Computed properties of ReMoWS9 (P3m1)

This crystal was built from ReO3 (Pm-3m) by replacing 66.7% of the Re by W in an ordered pattern, then replacing 50% of the W by Mo in an ordered pattern, then replacing O by S.

Structure relaxed by r2SCAN in the program VASP. Relaxed separately: LDA (GPAW) and the machine-learned potential PET-MAD-S 1.6.

Computing times, on virtual CPUs of a shared server
Method | k-points | One run
r2SCAN (VASP) | 6×6×4 | not given
LDA (GPAW) | 6×6×4 | 3 min on 8 CPUs
PBE (VASP) | 6×6×4 | not given
rSCAN (VASP) | 6×6×4 | not given
PET-MAD-S 1.6 | n/a | under 1 s on 1 CPU
One run is the wall time to compute the 12-atom cell from scratch, at fixed geometry with those k-points, plus any analysis of its bands, orbitals and charges, which differs between methods.

A machine-learned potential finds that this structure, once disturbed, distorts and gains at least 193 meV per atom. The density of states is a broadened average over interpolated bands, and can be 20% or more from the value at the Fermi level itself. The orbitals' densities at the program's own Fermi level add up to more than the r2SCAN density of states. Two such values in three are over 10% too low, and some by half. The formation energy's elemental references include the S8 molecule.

The crystal is trigonal (P3m1). Its primitive cell in extended XYZ format, in Å:
12
Lattice="3.286 5.6914 0 6.5719 0 0 0 0 -8.6636" pbc="T T T"
S 5.014 4.694 -7.332
S 5.024 0.894 -1.667
S 1.729 2.796 -4.481
S 6.572 1.995 -7.332
S 3.286 3.904 -1.667
S 3.286 0.099 -4.481
S 1.548 0.894 -1.667
S 4.843 2.796 -4.481
S 8.13 4.694 -7.332
Mo 0 0 -8.129
Re 3.286 1.897 -2.422
W 6.572 3.794 -5.32

Property | r2SCAN | LDA | PET-MAD-S 1.6
Formation energy (eV/atom) | −0.003 | −0.071 | n/a
Volume per atom (Å³) | 27.00 | 24.33 | 26.27
Density of states within 0.4 eV of E_F (states/eV per atom) | 0.46 | 0.59 | n/a
Highest phonon at Γ (cm⁻¹) | n/a | n/a | 504

It has no band gap in r2SCAN, and the states at the Fermi level are mainly S p and Re d.

At 0 K, local-orbital PBE in the program CP2K finds it unstable, with imaginary vibration at the zone centre (down to 72i cm⁻¹).